Relaxed structures: Zr2S3Se

One point defect at a time was put into Zr2S3Se: S vacancy (site 1 of 3); Se-on-S antisite (site 2 of 3); Se-on-S antisite (site 3 of 3). The perfect cell has 24 atoms. Its lattice was held, and the atoms relaxed.

A neutral S vacancy (site 1 of 3) in Zr2S3Se (P3m1), 24-atom cell, relaxed in PBE+D3(BJ) (VASP):
{"group": "P3m1", "cell": {"a": 7.143, "c": 12.092}, "sites": [["S", "1a", 0, 0, 0.806], ["S", "1b", "1/3", "2/3", 0.1217], ["S", "3d", 0.0013, 0.5007, 0.8899], ["S", "3d", 0.009, 0.5045, 0.6237], ["S", "3d", 0.3372, 0.1686, 0.1176], ["Se", "1b", "1/3", "2/3", 0.3911], ["Se", "3d", 0.3273, 0.1637, 0.3879], ["Zr", "1a", 0, 0, 0.2327], ["Zr", "1b", "1/3", "2/3", 0.7581], ["Zr", "3d", 0.0003, 0.5001, 0.2469], ["Zr", "3d", 0.3781, 0.1891, 0.7562]]}

A neutral Se-on-S antisite (site 2 of 3) in Zr2S3Se (P3m1), 24-atom cell, relaxed in PBE+D3(BJ) (VASP):
{"group": "P3m1", "cell": {"a": 7.143, "c": 12.092}, "sites": [["S", "1a", 0, 0, 0.6199], ["S", "1b", "1/3", "2/3", 0.1123], ["S", "3d", 0.0112, 0.5056, 0.624], ["S", "3d", 0.3275, 0.1637, 0.1179], ["S", "3d", 0.5058, 0.0116, 0.8813], ["Se", "1a", 0, 0, 0.8881], ["Se", "1b", "1/3", "2/3", 0.3825], ["Se", "3d", 0.3407, 0.1703, 0.3873], ["Zr", "1a", 0, 0, 0.2559], ["Zr", "1b", "1/3", "2/3", 0.7727], ["Zr", "3d", 0.0002, 0.5001, 0.2362], ["Zr", "3d", 0.336, 0.168, 0.7428]]}

A neutral Se-on-S antisite (site 3 of 3) in Zr2S3Se (P3m1), 24-atom cell, relaxed in PBE+D3(BJ) (VASP):
{"group": "P3m1", "cell": {"a": 7.143, "c": 12.092}, "sites": [["S", "1c", "2/3", "1/3", 0.6292], ["S", "1c", "2/3", "1/3", 0.887], ["S", "3d", 0.0085, 0.5042, 0.1162], ["S", "3d", 0.1619, 0.3238, 0.8786], ["S", "3d", 0.1724, 0.3448, 0.6217], ["Se", "1a", 0, 0, 0.1071], ["Se", "1a", 0, 0, 0.3882], ["Se", "3d", 0.5041, 0.0081, 0.3865], ["Zr", "1a", 0, 0, 0.7304], ["Zr", "1c", "2/3", "1/3", 0.2266], ["Zr", "3d", 0.1681, 0.3361, 0.2482], ["Zr", "3d", 0.5001, 0.0002, 0.7593]]}
